Relaxed structures: W2ReO9

Biaxial strain was applied to W2ReO9 in the (0001) plane. Positive strain is tensile. Indices refer to the conventional cell of the ordered crystal (P-3m1). On the cubic axes of the simpler crystal in which Re and W aren't told apart, (0001) is of the type {111}. The atoms and the rest of the lattice relaxed, so that the only stress is the imposed one.

W2ReO9 (P-3m1), +0.8% biaxial strain in the (0001) plane, relaxed in PBEsol (VASP):
{"group": "P-3m1", "cell": {"a": 5.41, "c": 6.506}, "sites": [["O", "3e", 0, 0.5, 0], ["O", "6i", 0.1653, 0.3306, 0.3353], ["Re", "1b", 0, 0, 0.5], ["W", "2d", "1/3", "2/3", 0.166]]}

W2ReO9 (P-3m1), +1.6% biaxial strain in the (0001) plane, relaxed in PBEsol (VASP):
{"group": "P-3m1", "cell": {"a": 5.453, "c": 6.444}, "sites": [["O", "3e", 0, 0.5, 0], ["O", "6i", 0.1652, 0.3303, 0.3351], ["Re", "1b", 0, 0, 0.5], ["W", "2d", "1/3", "2/3", 0.1659]]}

W2ReO9 (P-3m1), +2.4% biaxial strain in the (0001) plane, relaxed in PBEsol (VASP):
{"group": "P-3m1", "cell": {"a": 5.496, "c": 6.381}, "sites": [["O", "3e", 0, 0.5, 0], ["O", "6i", 0.165, 0.3301, 0.3348], ["Re", "1b", 0, 0, 0.5], ["W", "2d", "1/3", "2/3", 0.1659]]}

W2ReO9 (P-3m1), +2.4% biaxial strain in the (0001) plane, other dimensions held, relaxed in PBEsol (VASP):
{"group": "P-3m1", "cell": {"a": 5.496, "c": 6.57}, "sites": [["O", "3e", 0, 0.5, 0], ["O", "6i", 0.1651, 0.3302, 0.3352], ["Re", "1b", 0, 0, 0.5], ["W", "2d", "1/3", "2/3", 0.1658]]}
